Relaxed structures: PbCd3Se4

Biaxial strain was applied to PbCd3Se4 in the (100) plane. Positive strain is tensile. Indices refer to the conventional cell of the ordered crystal (Cm). The atoms and the rest of the lattice relaxed, so that the only stress is the imposed one.

PbCd3Se4 (Cm), -2.4% biaxial strain in the (100) plane, relaxed in LDA (VASP):
{"group": "Cm", "cell": {"a": 15.177, "b": 4.232, "c": 6.813, "beta": 103.9}, "sites": [["Cd", "2a", 0.0306, 0.5, 0.1892], ["Cd", "2a", 0.234, 0, 0.5661], ["Cd", "2a", 0.4801, 0.5, 0.6829], ["Pb", "2a", 0.2816, 0.5, 0.9982], ["Se", "2a", 0.1525, 0, 0.8646], ["Se", "2a", 0.2059, 0.5, 0.3416], ["Se", "2a", 0.4081, 0, 0.808], ["Se", "2a", 0.4589, 0.5, 0.3012]]}

PbCd3Se4 (Cm), -1.2% biaxial strain in the (100) plane, relaxed in LDA (VASP):
{"group": "Cm", "cell": {"a": 15.174, "b": 4.285, "c": 6.894, "beta": 105.48}, "sites": [["Cd", "2a", 0.0203, 0, 0.3106], ["Cd", "2a", 0.2672, 0.5, 0.442], ["Cd", "2a", 0.473, 0, 0.805], ["Pb", "2a", 0.2182, 0, 0.0012], ["Se", "2a", 0.0402, 0, 0.6903], ["Se", "2a", 0.0904, 0.5, 0.1905], ["Se", "2a", 0.2947, 0, 0.6642], ["Se", "2a", 0.3443, 0.5, 0.1446]]}

PbCd3Se4 (Cm), +1.2% biaxial strain in the (100) plane, relaxed in LDA (VASP):
{"group": "Cm", "cell": {"a": 15.037, "b": 4.389, "c": 7.063, "beta": 107.42}, "sites": [["Cd", "2a", 0.0222, 0, 0.3096], ["Cd", "2a", 0.2709, 0.5, 0.4482], ["Cd", "2a", 0.4776, 0, 0.8065], ["Pb", "2a", 0.2187, 0, 0.9944], ["Se", "2a", 0.0355, 0, 0.682], ["Se", "2a", 0.0879, 0.5, 0.1928], ["Se", "2a", 0.2944, 0, 0.6639], ["Se", "2a", 0.3411, 0.5, 0.1508]]}

PbCd3Se4 (Cm), +2.4% biaxial strain in the (100) plane, relaxed in LDA (VASP):
{"group": "Cm", "cell": {"a": 14.959, "b": 4.441, "c": 7.147, "beta": 108.41}, "sites": [["Cd", "2a", 0.0236, 0, 0.3116], ["Cd", "2a", 0.274, 0.5, 0.4498], ["Cd", "2a", 0.4794, 0, 0.8104], ["Pb", "2a", 0.219, 0, 0.9888], ["Se", "2a", 0.0315, 0, 0.679], ["Se", "2a", 0.087, 0.5, 0.1959], ["Se", "2a", 0.2938, 0, 0.6616], ["Se", "2a", 0.34, 0.5, 0.1511]]}

PbCd3Se4 (Cm), +2.4% biaxial strain in the (100) plane, other dimensions held, relaxed in LDA (VASP):
{"group": "Cm", "cell": {"a": 15.144, "b": 4.441, "c": 7.147, "beta": 106.96}, "sites": [["Cd", "2a", 0.02, 0, 0.3117], ["Cd", "2a", 0.2662, 0.5, 0.4462], ["Cd", "2a", 0.4803, 0, 0.8059], ["Pb", "2a", 0.2221, 0, 0.9885], ["Se", "2a", 0.0375, 0, 0.6843], ["Se", "2a", 0.0851, 0.5, 0.195], ["Se", "2a", 0.2973, 0, 0.6611], ["Se", "2a", 0.3398, 0.5, 0.1557]]}
